Relaxed structures: Mg2ScTaO6

Biaxial strain was applied to Mg2ScTaO6 in the (0001) plane. Positive strain is tensile. The atoms and the rest of the lattice relaxed, so that the only stress is the imposed one.

Mg2ScTaO6 (R3), relaxed in r2SCAN+rVV10:
{"group": "R3", "cell": {"a": 5.19, "c": 14.007}, "sites": [["Mg", "3a", 0, 0, 0.0002], ["Mg", "3a", 0, 0, 0.4994], ["O", "9b", 0.0325, 0.3451, 0.2718], ["O", "9b", 0.0403, 0.6701, 0.7758], ["Sc", "3a", 0, 0, 0.7126], ["Ta", "3a", 0, 0, 0.2077]]}

Mg2ScTaO6 (R3), -0.75% biaxial strain in the (0001) plane, relaxed in r2SCAN:
{"group": "R3", "cell": {"a": 5.162, "c": 14.128}, "sites": [["Mg", "3a", 0, 0, 0.5], ["Mg", "3a", 0, 0, 0.9991], ["O", "9b", 0.0032, 0.7062, 0.8909], ["O", "9b", 0.0117, 0.3651, 0.0617], ["Sc", "3a", 0, 0, 0.2877], ["Ta", "3a", 0, 0, 0.7926]]}

Mg2ScTaO6 (R3), -0.75% biaxial strain in the (0001) plane, relaxed in PBEsol:
{"group": "R3", "cell": {"a": 5.161, "c": 14.098}, "sites": [["Mg", "3a", 0, 0, 0.5004], ["Mg", "3a", 0, 0, 0.9996], ["O", "9b", 0.0054, 0.7074, 0.8909], ["O", "9b", 0.0122, 0.3669, 0.0614], ["Sc", "3a", 0, 0, 0.2878], ["Ta", "3a", 0, 0, 0.7927]]}

Mg2ScTaO6 (R3), -0.75% biaxial strain in the (0001) plane, relaxed in r2SCAN+rVV10:
{"group": "R3", "cell": {"a": 5.151, "c": 14.086}, "sites": [["Mg", "3a", 0, 0, 0.0009], ["Mg", "3a", 0, 0, 0.5001], ["O", "9b", 0.0315, 0.3457, 0.2716], ["O", "9b", 0.039, 0.6691, 0.7757], ["Sc", "3a", 0, 0, 0.7123], ["Ta", "3a", 0, 0, 0.2075]]}

Mg2ScTaO6 (R3), +0.75% biaxial strain in the (0001) plane, relaxed in r2SCAN:
{"group": "R3", "cell": {"a": 5.24, "c": 13.977}, "sites": [["Mg", "3a", 0, 0, 0.0003], ["Mg", "3a", 0, 0, 0.5015], ["O", "9b", 0.0053, 0.7087, 0.8907], ["O", "9b", 0.0104, 0.367, 0.0614], ["Sc", "3a", 0, 0, 0.2871], ["Ta", "3a", 0, 0, 0.7921]]}

Mg2ScTaO6 (R3), +0.75% biaxial strain in the (0001) plane, relaxed in PBEsol:
{"group": "R3", "cell": {"a": 5.239, "c": 13.939}, "sites": [["Mg", "3a", 0, 0, 0.498], ["Mg", "3a", 0, 0, 0.9991], ["O", "9b", 0.0355, 0.3442, 0.2724], ["O", "9b", 0.0432, 0.6741, 0.7759], ["Sc", "3a", 0, 0, 0.7128], ["Ta", "3a", 0, 0, 0.2079]]}

Mg2ScTaO6 (R3), +0.75% biaxial strain in the (0001) plane, relaxed in r2SCAN+rVV10:
{"group": "R3", "cell": {"a": 5.229, "c": 13.931}, "sites": [["Mg", "3a", 0, 0, 0.0005], ["Mg", "3a", 0, 0, 0.5014], ["O", "9b", 0.0045, 0.7082, 0.8908], ["O", "9b", 0.0111, 0.3667, 0.0613], ["Sc", "3a", 0, 0, 0.287], ["Ta", "3a", 0, 0, 0.792]]}

Mg2ScTaO6 (R3), +1.5% biaxial strain in the (0001) plane, relaxed in r2SCAN:
{"group": "R3", "cell": {"a": 5.279, "c": 13.904}, "sites": [["Mg", "3a", 0, 0, 0.4978], ["Mg", "3a", 0, 0, 0.9991], ["O", "9b", 0.0345, 0.343, 0.2722], ["O", "9b", 0.0433, 0.673, 0.776], ["Sc", "3a", 0, 0, 0.7132], ["Ta", "3a", 0, 0, 0.2082]]}

Mg2ScTaO6 (R3), +1.5% biaxial strain in the (0001) plane, relaxed in PBEsol:
{"group": "R3", "cell": {"a": 5.278, "c": 13.863}, "sites": [["Mg", "3a", 0, 0, 0.4972], ["Mg", "3a", 0, 0, 0.9985], ["O", "9b", 0.0364, 0.3435, 0.2726], ["O", "9b", 0.0445, 0.6752, 0.776], ["Sc", "3a", 0, 0, 0.7131], ["Ta", "3a", 0, 0, 0.2081]]}

Mg2ScTaO6 (R3), +1.5% biaxial strain in the (0001) plane, relaxed in r2SCAN+rVV10:
{"group": "R3", "cell": {"a": 5.268, "c": 13.856}, "sites": [["Mg", "3a", 0, 0, 0.4978], ["Mg", "3a", 0, 0, 0.9989], ["O", "9b", 0.0343, 0.3437, 0.2722], ["O", "9b", 0.0428, 0.6722, 0.7759], ["Sc", "3a", 0, 0, 0.7133], ["Ta", "3a", 0, 0, 0.2083]]}

Mg2ScTaO6 (R3), +1.5% biaxial strain in the (0001) plane, other dimensions held, relaxed in r2SCAN:
{"group": "R3", "cell": {"a": 5.279, "c": 14.052}, "sites": [["Mg", "3a", 0, 0, 0.4981], ["Mg", "3a", 0, 0, 0.9996], ["O", "9b", 0.0346, 0.3422, 0.272], ["O", "9b", 0.0435, 0.6738, 0.7761], ["Sc", "3a", 0, 0, 0.7129], ["Ta", "3a", 0, 0, 0.2078]]}

Mg2ScTaO6 (R3), +1.5% biaxial strain in the (0001) plane, other dimensions held, relaxed in PBEsol:
{"group": "R3", "cell": {"a": 5.278, "c": 14.017}, "sites": [["Mg", "3a", 0, 0, 0.4976], ["Mg", "3a", 0, 0, 0.9991], ["O", "9b", 0.0365, 0.3427, 0.2723], ["O", "9b", 0.0447, 0.6761, 0.7762], ["Sc", "3a", 0, 0, 0.7128], ["Ta", "3a", 0, 0, 0.2078]]}

Mg2ScTaO6 (R3), +1.5% biaxial strain in the (0001) plane, other dimensions held, relaxed in r2SCAN+rVV10:
{"group": "R3", "cell": {"a": 5.268, "c": 14.007}, "sites": [["Mg", "3a", 0, 0, 0.4981], ["Mg", "3a", 0, 0, 0.9995], ["O", "9b", 0.0343, 0.3429, 0.272], ["O", "9b", 0.043, 0.6731, 0.7761], ["Sc", "3a", 0, 0, 0.7129], ["Ta", "3a", 0, 0, 0.2079]]}
